Relaxed structures: Sr3P2O8

The amount of F in Sr3P2O8 was varied, by putting it in place of one O atom (2-fold site) in cells of 52 and 13 atoms. In each cell the atoms and the lattice relaxed.

Sr3P2O8 (R-3m), relaxed in PBEsol (GPAW):
{"group": "R-3m", "cell": {"a": 5.379, "c": 19.779}, "sites": [["O", "6c", 0, 0, 0.3286], ["O", "18h", 0.0175, 0.5087, 0.2331], ["P", "6c", 0, 0, 0.4068], ["Sr", "3a", 0, 0, 0], ["Sr", "6c", 0, 0, 0.2065]]}

F substituting for O (2-fold site) in Sr3P2O8 (R-3m), 3.12% F, spin-polarized, relaxed in r2SCAN (VASP):
{"group": "R3m", "cell": {"a": 10.773, "c": 20.129}, "sites": [["F", "3a", 0, 0, 0.3049], ["O", "3a", 0, 0, 0.6737], ["O", "9b", 0.0793, 0.1586, 0.4438], ["O", "9b", 0.0895, 0.179, 0.9025], ["O", "9b", 0.1561, 0.0781, 0.5717], ["O", "9b", 0.1676, 0.3353, 0.6628], ["O", "9b", 0.1736, 0.3473, 0.0018], ["O", "9b", 0.1776, 0.0888, 0.0977], ["O", "18c", 0.0106, 0.2557, 0.765], ["O", "18c", 0.0881, 0.411, 0.8976], ["P", "3a", 0, 0, 0.4214], ["P", "3a", 0, 0, 0.5979], ["P", "9b", 0.001, 0.5005, 0.4054], ["P", "9b", 0.1688, 0.3375, 0.9255], ["Sr", "3a", 0, 0, 0.1945], ["Sr", "3a", 0, 0, 0.7929], ["Sr", "3a", 0, 0, 0.9987], ["Sr", "9b", 0.0018, 0.5009, 0.7935], ["Sr", "9b", 0.0112, 0.5056, 0.9994], ["Sr", "9b", 0.1671, 0.3343, 0.5426]]}

F substituting for O (2-fold site) in Sr3P2O8 (R-3m), 3.12% F, spin-polarized, relaxed in PBEsol (GPAW):
{"group": "R3m", "cell": {"a": 10.747, "c": 20.057}, "sites": [["F", "3a", 0, 0, 0.3057], ["O", "3a", 0, 0, 0.6743], ["O", "9b", 0.0804, 0.1608, 0.4433], ["O", "9b", 0.0884, 0.1767, 0.9021], ["O", "9b", 0.1583, 0.0792, 0.5708], ["O", "9b", 0.1674, 0.3349, 0.662], ["O", "9b", 0.1735, 0.347, 0.003], ["O", "9b", 0.1756, 0.0878, 0.0982], ["O", "18c", 0.0084, 0.2544, 0.7656], ["O", "18c", 0.0869, 0.4121, 0.8975], ["P", "3a", 0, 0, 0.4194], ["P", "3a", 0, 0, 0.5974], ["P", "9b", 0.0012, 0.5006, 0.4056], ["P", "9b", 0.1687, 0.3373, 0.9256], ["Sr", "3a", 0, 0, 0.1952], ["Sr", "3a", 0, 0, 0.7929], ["Sr", "3a", 0, 0, 0.9989], ["Sr", "9b", 0.0009, 0.5004, 0.7934], ["Sr", "9b", 0.0093, 0.5046, 0.9995], ["Sr", "9b", 0.1672, 0.3344, 0.5425]]}

F substituting for O (2-fold site) in Sr3P2O8 (R-3m), 12.5% F, spin-polarized, relaxed in r2SCAN (VASP):
13
Lattice="-5.4614 -0.0772 -0.1276 -2.7975 -4.6919 -0.1272 2.9172 1.684 6.8595" pbc="T T T"
O -5.764 -3.314 -0.137
P -2.523 -1.441 1.554
O -2.575 -2.926 1.971
O -3.834 -0.743 1.971
O -1.277 -0.723 2.18
Sr -5.36 -3.08 2.415
Sr 0.168 0.112 4.188
O -3.918 -2.248 4.558
O -1.416 -2.279 4.72
O -2.695 -0.065 4.72
P -2.679 -1.533 5.196
F -0.502 -0.274 6.396
Sr -5.195 -2.985 6.598

F substituting for O (2-fold site) in Sr3P2O8 (R-3m), 12.5% F, spin-polarized, relaxed in PBEsol (GPAW):
13
Lattice="-5.4417 -0.069 -0.115 -2.7807 -4.6781 -0.1157 2.8899 1.6695 6.8038" pbc="T T T"
O -5.742 -3.3 -0.093
P -2.519 -1.439 1.517
O -2.571 -2.939 1.965
O -3.844 -0.734 1.964
O -1.261 -0.712 2.17
Sr -5.344 -3.07 2.409
Sr 0.164 0.111 4.157
O -3.93 -2.253 4.527
O -1.399 -2.287 4.691
O -2.695 -0.044 4.691
P -2.677 -1.53 5.168
F -0.503 -0.273 6.366
Sr -5.182 -2.976 6.575
